Relaxed structures: In2PAs

Films of In2PAs with (010) faces were cut to different thicknesses. Each has the bulk's composition, and bare surfaces. Indices refer to the conventional cell of the ordered crystal (Cm). On the cubic axes of the simpler crystal in which P and As aren't told apart, (010) is of the type {110}. The in-plane lattice was held at the bulk's, and all atoms relaxed.

In2PAs (Cm), relaxed in HSE06:
{"group": "Cm", "cell": {"a": 14.075, "b": 4.246, "c": 7.352, "beta": 100.05}, "sites": [["As", "2a", 0.0636, 0.5, 0.1907], ["As", "2a", 0.3121, 0.5, 0.9355], ["In", "2a", 0.0024, 0, 0.9938], ["In", "2a", 0.2463, 0, 0.7428], ["In", "2a", 0.2537, 0.5, 0.2574], ["In", "2a", 0.4977, 0, 0.5059], ["P", "2a", 0.0613, 0, 0.684], ["P", "2a", 0.3129, 0, 0.4398]]}

The (010) surface of In2PAs (Cm), 4.2 Å film, relaxed in HSE06:
16
Lattice="7.3522 0.0014 0 -2.4594 13.8583 0 0 0 15.1158" pbc="T T F"
As -1.399 9.365 6.13
As 3.485 12.899 6.138
P 3.485 2.506 6.373
P 1.046 5.908 6.364
In 3.838 0.157 7.219
In -1.034 7.026 7.249
In 3.833 10.509 7.151
In 1.418 3.604 7.315
In 0.189 10.533 7.8
In 0.195 0.097 7.866
In 2.608 7.086 7.897
In 5.063 3.58 7.965
P 2.255 9.435 8.743
P -0.184 12.838 8.752
As -0.169 2.435 8.986
As 4.715 5.97 8.977

The (010) surface of In2PAs (Cm), 4.2 Å film, relaxed in PBEsol:
16
Lattice="7.3231 0.0001 0 -2.4523 13.8039 0 0 0 15.1158" pbc="T T F"
As -1.398 9.326 6.122
As 3.464 12.843 6.128
P 1.038 5.884 6.348
P 3.468 2.493 6.355
In 3.825 0.158 7.232
In 3.818 10.468 7.168
In 1.416 3.593 7.327
In -1.028 7.001 7.264
In 0.19 10.495 7.788
In 0.198 0.099 7.851
In 5.044 3.566 7.948
In 2.599 7.06 7.883
P 2.242 9.395 8.761
P -0.188 12.786 8.768
As -0.172 2.424 8.994
As 4.691 5.941 8.987

The (010) surface of In2PAs (Cm), 4.2 Å film, relaxed in r2SCAN:
16
Lattice="7.3555 0.0011 0 -2.4612 13.8653 0 0 0 15.1158" pbc="T T F"
As -1.402 9.37 6.131
As 3.485 12.903 6.139
P 3.486 2.505 6.366
P 1.045 5.911 6.358
In 3.841 0.157 7.222
In 3.835 10.515 7.157
In 1.42 3.607 7.316
In -1.034 7.032 7.252
In 0.19 10.539 7.799
In 0.196 0.099 7.863
In 2.611 7.089 7.894
In 5.066 3.582 7.959
P 2.255 9.437 8.749
P -0.186 12.844 8.757
As -0.171 2.437 8.984
As 4.715 5.97 8.976

The (010) surface of In2PAs (Cm), 6.3 Å film, relaxed in HSE06:
24
Lattice="7.3522 0.0014 0 -2.4594 13.8583 0 0 0 17.2315" pbc="T T F"
As -1.183 9.562 6.216
As 3.649 13.002 6.215
P 3.654 2.588 6.316
P 1.273 6.078 6.316
In -0.993 7.036 6.835
In 3.781 0.135 6.873
In 1.425 3.624 6.851
In 3.808 10.477 6.86
As -0.169 2.472 8.616
In 4.651 3.284 8.616
As 4.745 5.944 8.616
In 2.237 6.829 8.616
P 2.276 9.418 8.616
In -0.17 10.283 8.616
P -0.187 12.876 8.616
In 4.695 13.668 8.616
In 3.781 0.135 10.359
In 1.425 3.624 10.381
In -0.993 7.036 10.396
In 3.808 10.477 10.372
P 3.654 2.588 10.916
P 1.273 6.078 10.915
As -1.183 9.562 11.016
As 3.649 13.002 11.016

The (010) surface of In2PAs (Cm), 6.3 Å film, relaxed in PBEsol:
24
Lattice="7.3231 0.0001 0 -2.4523 13.8039 0 0 0 17.2315" pbc="T T F"
As -1.171 9.533 6.212
As 3.638 12.956 6.21
P 3.648 2.582 6.305
P 1.28 6.062 6.308
In 3.769 0.136 6.892
In 1.423 3.613 6.871
In -0.982 7.013 6.856
In 3.796 10.439 6.88
As -0.18 2.453 8.616
In 4.611 3.254 8.616
As 4.716 5.911 8.616
In 2.211 6.793 8.616
P 2.255 9.374 8.616
In -0.187 10.232 8.616
P -0.201 12.817 8.616
In 4.655 13.596 8.616
In 3.769 0.136 10.34
In 1.423 3.613 10.361
In -0.982 7.013 10.376
In 3.796 10.439 10.352
P 3.648 2.582 10.926
P 1.28 6.062 10.924
As -1.171 9.533 11.019
As 3.638 12.956 11.021

The (010) surface of In2PAs (Cm), 6.3 Å film, relaxed in r2SCAN:
24
Lattice="7.3555 0.0011 0 -2.4612 13.8653 0 0 0 17.2315" pbc="T T F"
As -1.182 9.568 6.213
As 3.65 13.009 6.212
P 3.658 2.59 6.309
P 1.276 6.083 6.31
In 1.426 3.626 6.849
In -0.993 7.041 6.834
In 3.784 0.134 6.87
In 3.811 10.484 6.857
As -0.171 2.472 8.616
In 4.65 3.283 8.616
As 4.747 5.945 8.616
In 2.236 6.829 8.616
P 2.275 9.421 8.616
In -0.175 10.285 8.616
P -0.191 12.88 8.616
In 4.69 13.672 8.616
In 3.784 0.134 10.361
In 1.426 3.626 10.383
In -0.993 7.041 10.398
In 3.811 10.484 10.374
P 3.658 2.59 10.923
P 1.276 6.083 10.922
As -1.182 9.568 11.019
As 3.65 13.009 11.02

The (010) surface of In2PAs (Cm), 8.5 Å film, relaxed in HSE06:
32
Lattice="7.3522 0.0014 0 -2.4594 13.8583 0 0 0 19.3473" pbc="T T F"
As -1.201 9.548 6.17
As 3.654 12.987 6.168
P 3.657 2.592 6.304
P 1.252 6.08 6.306
In 3.862 0.175 6.993
In 1.473 3.661 6.973
In -0.972 7.067 6.959
In 3.86 10.51 6.986
In -0.081 10.348 8.442
In 4.821 13.743 8.428
In 4.742 3.349 8.488
In 2.29 6.882 8.501
As -0.106 2.517 8.692
As 4.776 5.983 8.698
P 2.319 9.448 8.682
P -0.11 12.915 8.675
As 3.546 12.912 10.649
P 3.548 2.519 10.665
P 1.12 5.986 10.673
As -1.335 9.446 10.656
In 1.06 13.811 10.847
In 1.149 3.419 10.906
In 6.051 6.814 10.919
In 3.512 10.279 10.859
In 0.258 0.138 12.388
In 5.09 3.581 12.361
In 2.632 7.104 12.354
In 0.243 10.59 12.374
P 2.427 9.522 13.044
P 0.023 13.01 13.041
As 0.029 2.619 13.178
As 4.884 6.058 13.18

The (010) surface of In2PAs (Cm), 8.5 Å film, relaxed in PBEsol:
32
Lattice="7.3231 0.0001 0 -2.4523 13.8039 0 0 0 19.3473" pbc="T T F"
As -1.193 9.517 6.17
As 3.64 12.937 6.166
P 3.648 2.584 6.297
P 1.255 6.063 6.302
In 3.853 0.178 7.021
In 1.475 3.653 7.001
In -0.96 7.047 6.988
In 3.85 10.473 7.017
In -0.089 10.302 8.445
In 4.794 13.68 8.428
In 4.713 3.329 8.488
In 2.271 6.85 8.505
As -0.112 2.501 8.701
As 4.749 5.955 8.708
P 2.301 9.407 8.694
P -0.118 12.858 8.686
As -1.338 9.403 10.646
As 3.523 12.857 10.639
P 3.527 2.505 10.653
P 1.108 5.956 10.662
In 1.045 13.752 10.843
In 1.137 3.4 10.902
In 6.02 6.778 10.919
In 3.487 10.231 10.859
In 5.076 3.571 12.33
In 2.627 7.08 12.326
In 0.249 10.555 12.346
In 0.266 0.145 12.359
P 0.029 12.965 13.046
P 2.422 9.486 13.051
As 0.033 2.615 13.177
As 4.867 6.035 13.181

The (010) surface of In2PAs (Cm), 8.5 Å film, relaxed in r2SCAN:
32
Lattice="7.3555 0.0011 0 -2.4612 13.8653 0 0 0 19.3473" pbc="T T F"
As -1.2 9.556 6.168
As 3.657 12.995 6.165
P 3.661 2.594 6.296
P 1.256 6.086 6.299
In 3.865 0.175 6.991
In 1.475 3.664 6.971
In -0.97 7.073 6.957
In 3.863 10.516 6.984
In -0.085 10.35 8.444
In 4.819 13.748 8.429
In 4.742 3.35 8.486
In 2.29 6.883 8.5
As -0.108 2.517 8.688
As 4.777 5.985 8.694
P 2.318 9.452 8.681
P -0.113 12.92 8.674
P 3.548 2.519 10.666
P 1.118 5.987 10.673
As -1.338 9.449 10.659
As 3.546 12.918 10.654
In 1.059 13.816 10.847
In 1.146 3.417 10.903
In 6.049 6.815 10.918
In 3.511 10.282 10.861
In 0.26 0.141 12.39
In 5.093 3.584 12.364
In 2.634 7.108 12.356
In 0.245 10.596 12.377
P 0.025 13.019 13.048
P 2.431 9.527 13.051
As 0.031 2.623 13.18
As 4.887 6.062 13.182

The (010) surface of In2PAs (Cm), 10.6 Å film, relaxed in HSE06:
40
Lattice="7.3522 0.0014 0 -2.4594 13.8583 0 0 0 21.463" pbc="T T F"
As -1.159 9.586 6.19
As 3.684 13.014 6.194
P 3.704 2.618 6.326
P 1.31 6.117 6.321
In 1.507 3.684 6.92
In -0.931 7.089 6.902
In 3.875 0.192 6.966
In 3.881 10.526 6.954
In -0.08 10.352 8.506
In 4.808 13.741 8.5
As -0.101 2.521 8.6
In 4.745 3.346 8.557
As 4.793 5.983 8.604
In 2.309 6.886 8.56
P 2.325 9.452 8.631
P -0.116 12.92 8.626
P 3.584 2.537 10.732
In 1.175 3.438 10.732
P 1.184 6.02 10.732
In 6.102 6.846 10.732
As -1.282 9.495 10.732
In 3.535 10.297 10.732
As 3.573 12.945 10.732
In 1.059 13.816 10.732
P 2.325 9.452 12.832
P -0.116 12.92 12.837
As -0.101 2.521 12.863
In 4.745 3.346 12.906
As 4.793 5.983 12.859
In 2.309 6.886 12.903
In -0.08 10.352 12.957
In 4.808 13.741 12.963
In 3.875 0.192 14.497
In 1.507 3.684 14.543
In 3.881 10.526 14.51
In -0.931 7.089 14.561
P 3.704 2.618 15.137
P 1.31 6.117 15.142
As -1.159 9.586 15.273
As 3.684 13.014 15.269

The (010) surface of In2PAs (Cm), 10.6 Å film, relaxed in PBEsol:
40
Lattice="7.3231 0.0001 0 -2.4523 13.8039 0 0 0 21.463" pbc="T T F"
As -1.149 9.557 6.195
As 3.674 12.967 6.199
P 3.7 2.613 6.327
P 1.317 6.102 6.322
In -0.917 7.069 6.934
In 3.869 0.196 6.997
In 1.512 3.678 6.951
In 3.872 10.49 6.986
In -0.089 10.306 8.514
In 4.779 13.677 8.507
As -0.106 2.505 8.607
In 4.716 3.323 8.567
As 4.766 5.953 8.611
In 2.29 6.854 8.571
P 2.306 9.41 8.641
P -0.124 12.863 8.635
P 3.564 2.522 10.732
In 1.164 3.421 10.732
P 1.174 5.991 10.732
In 6.073 6.813 10.732
As -1.283 9.455 10.732
In 3.514 10.253 10.732
As 3.551 12.892 10.732
In 1.045 13.758 10.732
P 2.306 9.41 12.822
P -0.124 12.863 12.828
As -0.106 2.505 12.856
In 4.716 3.323 12.896
As 4.766 5.953 12.852
In 2.29 6.854 12.892
In -0.089 10.306 12.949
In 4.779 13.677 12.956
In 3.869 0.196 14.466
In 1.512 3.678 14.512
In -0.917 7.069 14.529
In 3.872 10.49 14.477
P 3.7 2.613 15.136
P 1.317 6.102 15.141
As -1.149 9.557 15.268
As 3.674 12.967 15.264

The (010) surface of In2PAs (Cm), 10.6 Å film, relaxed in r2SCAN:
40
Lattice="7.3555 0.0011 0 -2.4612 13.8653 0 0 0 21.463" pbc="T T F"
As -1.158 9.593 6.186
As 3.688 13.023 6.191
P 3.709 2.621 6.318
P 1.314 6.122 6.313
In 1.51 3.688 6.919
In -0.929 7.095 6.9
In 3.88 0.192 6.963
In 3.886 10.533 6.95
In -0.083 10.355 8.506
In 4.805 13.746 8.5
As -0.102 2.521 8.597
In 4.745 3.346 8.556
As 4.794 5.985 8.601
In 2.309 6.888 8.559
P 2.325 9.456 8.628
P -0.119 12.925 8.624
P 3.584 2.536 10.732
In 1.171 3.438 10.732
P 1.182 6.021 10.732
In 6.101 6.848 10.732
As -1.285 9.498 10.732
In 3.535 10.301 10.732
As 3.571 12.95 10.732
In 1.057 13.821 10.732
P 2.325 9.456 12.835
P -0.119 12.925 12.839
As -0.102 2.521 12.866
In 4.745 3.346 12.907
As 4.794 5.985 12.862
In 2.309 6.888 12.904
In -0.083 10.355 12.957
In 4.805 13.746 12.963
In 3.88 0.192 14.5
In 1.51 3.688 14.544
In 3.886 10.533 14.513
In -0.929 7.095 14.563
P 3.709 2.621 15.145
P 1.314 6.122 15.15
As -1.158 9.593 15.277
As 3.688 13.023 15.272
